Relaxed structures: PuRu

A uniaxial stress strained PuRu along [110]. Positive strain is tensile. The atoms and the rest of the lattice relaxed, so that the only stress is the imposed one.

PuRu (Pm-3m), spin-polarized, relaxed in AM05 (VASP) (doubtful):
{"group": "Pm-3m", "cell": {"a": 3.309}, "sites": [["Pu", "1a", 0, 0, 0], ["Ru", "1b", 0.5, 0.5, 0.5]]}

PuRu (Pm-3m), spin-polarized, relaxed in r2SCAN (our DFT code) (doubtful):
{"group": "Pm-3m", "cell": {"a": 3.397}, "sites": [["Pu", "1a", 0, 0, 0], ["Ru", "1b", 0.5, 0.5, 0.5]]}

PuRu (Pm-3m), +0.8% uniaxial strain along [110], spin-polarized, relaxed in PBEsol (our DFT code) (doubtful):
{"group": "Cmmm", "cell": {"a": 4.695, "b": 4.735, "c": 3.299}, "sites": [["Pu", "2a", 0, 0, 0], ["Ru", "2c", 0, 0.5, 0.5]]}

PuRu (Pm-3m), +0.8% uniaxial strain along [110], spin-polarized, relaxed in r2SCAN (our DFT code) (doubtful):
{"group": "Cmmm", "cell": {"a": 4.805, "b": 4.843, "c": 3.374}, "sites": [["Pu", "2a", 0, 0, 0], ["Ru", "2c", 0, 0.5, 0.5]]}

PuRu (Pm-3m), +1.6% uniaxial strain along [110], spin-polarized, relaxed in PBEsol (our DFT code) (doubtful):
{"group": "Cmmm", "cell": {"a": 4.73, "b": 4.773, "c": 3.247}, "sites": [["Pu", "2a", 0, 0, 0], ["Ru", "2c", 0, 0.5, 0.5]]}

PuRu (Pm-3m), +1.6% uniaxial strain along [110], spin-polarized, relaxed in r2SCAN (our DFT code) (doubtful):
{"group": "Cmmm", "cell": {"a": 4.799, "b": 4.881, "c": 3.356}, "sites": [["Pu", "2a", 0, 0, 0], ["Ru", "2c", 0, 0.5, 0.5]]}

PuRu (Pm-3m), +2.4% uniaxial strain along [110], spin-polarized, relaxed in PBEsol (our DFT code) (doubtful):
{"group": "Cmmm", "cell": {"a": 4.716, "b": 4.811, "c": 3.232}, "sites": [["Pu", "2a", 0, 0, 0], ["Ru", "2c", 0, 0.5, 0.5]]}

PuRu (Pm-3m), +2.4% uniaxial strain along [110], spin-polarized, relaxed in AM05 (VASP) (doubtful):
{"group": "Cmmm", "cell": {"a": 4.681, "b": 4.792, "c": 3.232}, "sites": [["Pu", "2a", 0, 0, 0], ["Ru", "2c", 0, 0.5, 0.5]]}

PuRu (Pm-3m), +2.4% uniaxial strain along [110], spin-polarized, relaxed in r2SCAN (our DFT code) (doubtful):
{"group": "Cmmm", "cell": {"a": 4.791, "b": 4.92, "c": 3.342}, "sites": [["Pu", "2a", 0, 0, 0], ["Ru", "2c", 0, 0.5, 0.5]]}

PuRu (Pm-3m), +2.4% uniaxial strain along [110], other dimensions held, spin-polarized, relaxed in PBEsol (our DFT code) (doubtful):
{"group": "Cmmm", "cell": {"a": 4.698, "b": 4.811, "c": 3.322}, "sites": [["Pu", "2a", 0, 0, 0], ["Ru", "2c", 0, 0.5, 0.5]]}

PuRu (Pm-3m), +2.4% uniaxial strain along [110], other dimensions held, spin-polarized, relaxed in r2SCAN (our DFT code) (doubtful):
{"group": "Cmmm", "cell": {"a": 4.804, "b": 4.92, "c": 3.397}, "sites": [["Pu", "2a", 0, 0, 0], ["Ru", "2c", 0, 0.5, 0.5]]}
